Relaxed structures: Pd15AgSn4

In Pd15AgSn4, one Sn atom in 8 (site 2 of 2) was replaced by Ga or Bi. All runs used one cell of 40 atoms, in which the atoms and the lattice relaxed.

Pd15AgSn4 (P4/mmm), relaxed in N12 (VASP):
{"group": "P4/mmm", "cell": {"a": 3.993, "c": 19.807}, "sites": [["Ag", "1c", 0.5, 0.5, 0], ["Pd", "1a", 0, 0, 0], ["Pd", "2e", 0, 0.5, 0.5], ["Pd", "2g", 0, 0, 0.1996], ["Pd", "2g", 0, 0, 0.3995], ["Pd", "4i", 0, 0.5, 0.0996], ["Pd", "4i", 0, 0.5, 0.2987], ["Sn", "2h", 0.5, 0.5, 0.1964], ["Sn", "2h", 0.5, 0.5, 0.399]]}

Ga substituting for Sn (site 2 of 2) in Pd15AgSn4 (P4/mmm), 1 in 8, relaxed in r2SCAN (our DFT code):
{"group": "I4mm", "cell": {"a": 5.658, "c": 39.449}, "sites": [["Ag", "2a", 0, 0, 0.4996], ["Ag", "2a", 0, 0, 0.9996], ["Ga", "2a", 0, 0, 0.3005], ["Pd", "4b", 0, 0.5, 0.0999], ["Pd", "4b", 0, 0.5, 0.2005], ["Pd", "4b", 0, 0.5, 0.3004], ["Pd", "4b", 0, 0.5, 0.3995], ["Pd", "4b", 0, 0.5, 0.4996], ["Pd", "8c", 0.2471, 0.2471, 0.2513], ["Pd", "8c", 0.2472, 0.2472, 0.3495], ["Pd", "8c", 0.2495, 0.2495, 0.6499], ["Pd", "8c", 0.2496, 0.2496, 0.9495], ["Pd", "8c", 0.2499, 0.2499, 0.0498], ["Sn", "2a", 0, 0, 0.0988], ["Sn", "2a", 0, 0, 0.2004], ["Sn", "2a", 0, 0, 0.4009], ["Sn", "2a", 0, 0, 0.5985], ["Sn", "2a", 0, 0, 0.7014], ["Sn", "2a", 0, 0, 0.8004], ["Sn", "2a", 0, 0, 0.9001]]}

Ga substituting for Sn (site 2 of 2) in Pd15AgSn4 (P4/mmm), 1 in 8, relaxed in PBEsol (our DFT code):
{"group": "I4mm", "cell": {"a": 5.61, "c": 39.245}, "sites": [["Ag", "2a", 0, 0, 0.4996], ["Ag", "2a", 0, 0, 0.9996], ["Ga", "2a", 0, 0, 0.3005], ["Pd", "4b", 0, 0.5, 0.0998], ["Pd", "4b", 0, 0.5, 0.2005], ["Pd", "4b", 0, 0.5, 0.3004], ["Pd", "4b", 0, 0.5, 0.3996], ["Pd", "4b", 0, 0.5, 0.4996], ["Pd", "8c", 0.2471, 0.2471, 0.2513], ["Pd", "8c", 0.2472, 0.2472, 0.3496], ["Pd", "8c", 0.2495, 0.2495, 0.6498], ["Pd", "8c", 0.2496, 0.2496, 0.9498], ["Pd", "8c", 0.2499, 0.2499, 0.0495], ["Sn", "2a", 0, 0, 0.0986], ["Sn", "2a", 0, 0, 0.2003], ["Sn", "2a", 0, 0, 0.401], ["Sn", "2a", 0, 0, 0.5984], ["Sn", "2a", 0, 0, 0.7013], ["Sn", "2a", 0, 0, 0.8005], ["Sn", "2a", 0, 0, 0.9002]]}

Ga substituting for Sn (site 2 of 2) in Pd15AgSn4 (P4/mmm), 1 in 8, relaxed in N12 (VASP):
{"group": "I4mm", "cell": {"a": 5.641, "c": 39.365}, "sites": [["Ag", "2a", 0, 0, 0.4996], ["Ag", "2a", 0, 0, 0.9996], ["Ga", "2a", 0, 0, 0.3005], ["Pd", "4b", 0, 0.5, 0.0999], ["Pd", "4b", 0, 0.5, 0.2005], ["Pd", "4b", 0, 0.5, 0.3004], ["Pd", "4b", 0, 0.5, 0.3995], ["Pd", "4b", 0, 0.5, 0.4996], ["Pd", "8c", 0.2471, 0.2471, 0.2513], ["Pd", "8c", 0.2472, 0.2472, 0.3495], ["Pd", "8c", 0.2496, 0.2496, 0.6499], ["Pd", "8c", 0.2497, 0.2497, 0.9495], ["Pd", "8c", 0.2499, 0.2499, 0.0497], ["Sn", "2a", 0, 0, 0.0988], ["Sn", "2a", 0, 0, 0.2004], ["Sn", "2a", 0, 0, 0.4008], ["Sn", "2a", 0, 0, 0.5986], ["Sn", "2a", 0, 0, 0.7013], ["Sn", "2a", 0, 0, 0.8004], ["Sn", "2a", 0, 0, 0.9]]}

Bi substituting for Sn (site 2 of 2) in Pd15AgSn4 (P4/mmm), 1 in 8, relaxed in r2SCAN (our DFT code):
{"group": "I4mm", "cell": {"a": 5.674, "c": 39.858}, "sites": [["Ag", "2a", 0, 0, 0.0003], ["Ag", "2a", 0, 0, 0.5004], ["Bi", "2a", 0, 0, 0.3007], ["Pd", "4b", 0, 0.5, 0.0002], ["Pd", "4b", 0, 0.5, 0.0999], ["Pd", "4b", 0, 0.5, 0.1994], ["Pd", "4b", 0, 0.5, 0.3], ["Pd", "4b", 0, 0.5, 0.4004], ["Pd", "8c", 0.2468, 0.2468, 0.8515], ["Pd", "8c", 0.2469, 0.2469, 0.7489], ["Pd", "8c", 0.2493, 0.2493, 0.1491], ["Pd", "8c", 0.2493, 0.2493, 0.4506], ["Pd", "8c", 0.2499, 0.2499, 0.55], ["Sn", "2a", 0, 0, 0.0975], ["Sn", "2a", 0, 0, 0.1989], ["Sn", "2a", 0, 0, 0.4026], ["Sn", "2a", 0, 0, 0.5978], ["Sn", "2a", 0, 0, 0.6977], ["Sn", "2a", 0, 0, 0.8005], ["Sn", "2a", 0, 0, 0.9037]]}

Bi substituting for Sn (site 2 of 2) in Pd15AgSn4 (P4/mmm), 1 in 8, relaxed in PBEsol (our DFT code):
{"group": "I4mm", "cell": {"a": 5.629, "c": 39.577}, "sites": [["Ag", "2a", 0, 0, 0.0002], ["Ag", "2a", 0, 0, 0.5004], ["Bi", "2a", 0, 0, 0.3007], ["Pd", "4b", 0, 0.5, 0.0002], ["Pd", "4b", 0, 0.5, 0.0997], ["Pd", "4b", 0, 0.5, 0.1994], ["Pd", "4b", 0, 0.5, 0.3], ["Pd", "4b", 0, 0.5, 0.4006], ["Pd", "8c", 0.247, 0.247, 0.8515], ["Pd", "8c", 0.2471, 0.2471, 0.749], ["Pd", "8c", 0.2493, 0.2493, 0.149], ["Pd", "8c", 0.2494, 0.2494, 0.4509], ["Pd", "8c", 0.25, 0.25, 0.5496], ["Sn", "2a", 0, 0, 0.0975], ["Sn", "2a", 0, 0, 0.1989], ["Sn", "2a", 0, 0, 0.4026], ["Sn", "2a", 0, 0, 0.5978], ["Sn", "2a", 0, 0, 0.6978], ["Sn", "2a", 0, 0, 0.8005], ["Sn", "2a", 0, 0, 0.9037]]}

Bi substituting for Sn (site 2 of 2) in Pd15AgSn4 (P4/mmm), 1 in 8, relaxed in N12 (VASP):
{"group": "I4mm", "cell": {"a": 5.657, "c": 39.773}, "sites": [["Ag", "2a", 0, 0, 0.0003], ["Ag", "2a", 0, 0, 0.5004], ["Bi", "2a", 0, 0, 0.3007], ["Pd", "4b", 0, 0.5, 0.0002], ["Pd", "4b", 0, 0.5, 0.0999], ["Pd", "4b", 0, 0.5, 0.1994], ["Pd", "4b", 0, 0.5, 0.3], ["Pd", "4b", 0, 0.5, 0.4004], ["Pd", "8c", 0.2469, 0.2469, 0.8515], ["Pd", "8c", 0.247, 0.247, 0.7489], ["Pd", "8c", 0.2493, 0.2493, 0.1491], ["Pd", "8c", 0.2494, 0.2494, 0.4506], ["Pd", "8c", 0.2499, 0.2499, 0.5499], ["Sn", "2a", 0, 0, 0.0976], ["Sn", "2a", 0, 0, 0.1989], ["Sn", "2a", 0, 0, 0.4025], ["Sn", "2a", 0, 0, 0.5979], ["Sn", "2a", 0, 0, 0.6977], ["Sn", "2a", 0, 0, 0.8005], ["Sn", "2a", 0, 0, 0.9037]]}
